Crystal record: Ta4V2Ge5 (Ibam)

Ta4V2Ge5 was built from Ti4V2Ge5 (Ibam) by replacing Ti by Ta.

Structure relaxed by r2SCAN in a DFT program. Relaxed separately: the hybrid HSE06, PBEsol and the machine-learned potential PET-OMat-S.

Computing times, on virtual CPUs of a shared Intel Xeon server
Method | k-points | One run
r2SCAN | 7×7×7 | 3.6 min on 4 CPUs
PBEsol | 7×7×7 | 3 min on 2 CPUs
r2SCAN+rVV10 | 7×7×7 | 2.2 min on 4 CPUs
HSE06 | 7×7×7 | 3.9 min on 16 CPUs
HSE12 | 7×7×7 | 4.8 min on 16 CPUs
PET-OMat-S | n/a | under 1 s on 1 CPU
One run is the wall time to compute the 22-atom cell from scratch, at fixed geometry with those k-points, plus any analysis of its bands, orbitals and charges, which differs between methods.

HSE06 tends to make a metal's bands too wide and its moments too large, so a GGA is often nearer to measurement. The density of states is a broadened average over interpolated bands, and can be 20% or more from the value at the Fermi level itself.

Formation energy (eV/atom): r2SCAN gives −0.354, HSE06 gives −0.425, PBEsol gives −0.401, PET-OMat-S gives −0.322
Volume per atom (Å³): r2SCAN gives 15.40, HSE06 gives 15.30, PBEsol gives 15.18, PET-OMat-S gives 15.71
Bulk modulus (GPa): PET-OMat-S gives 177
Density of states within 0.4 eV of E_F (states/eV per atom): r2SCAN gives 0.54, HSE06 gives 0.43, PBEsol gives 0.58

It has no band gap in r2SCAN, and the states at the Fermi level are mainly Ta d and V d. It has none in HSE06 or HSE12 either.

At 0 K, PET-OMat-S finds no imaginary vibration in a supercell of 44 atoms.

data_Ta4V2Ge5
_symmetry_space_group_name_H-M 'Ibam'
_symmetry_Int_Tables_number 72
_cell_length_a 7.923
_cell_length_b 16.846
_cell_length_c 5.077
_cell_angle_alpha 90
_cell_angle_beta 90
_cell_angle_gamma 90
loop_
_atom_site_label
_atom_site_fract_x
_atom_site_fract_y
_atom_site_fract_z
Ta1 0.3949 0.3536 0
Ta2 0.2562 0.0668 0
V1 0 0.308 0.25
Ge1 0 0 0.25
Ge2 0.0956 0.4299 0
Ge3 0.2058 0.2176 0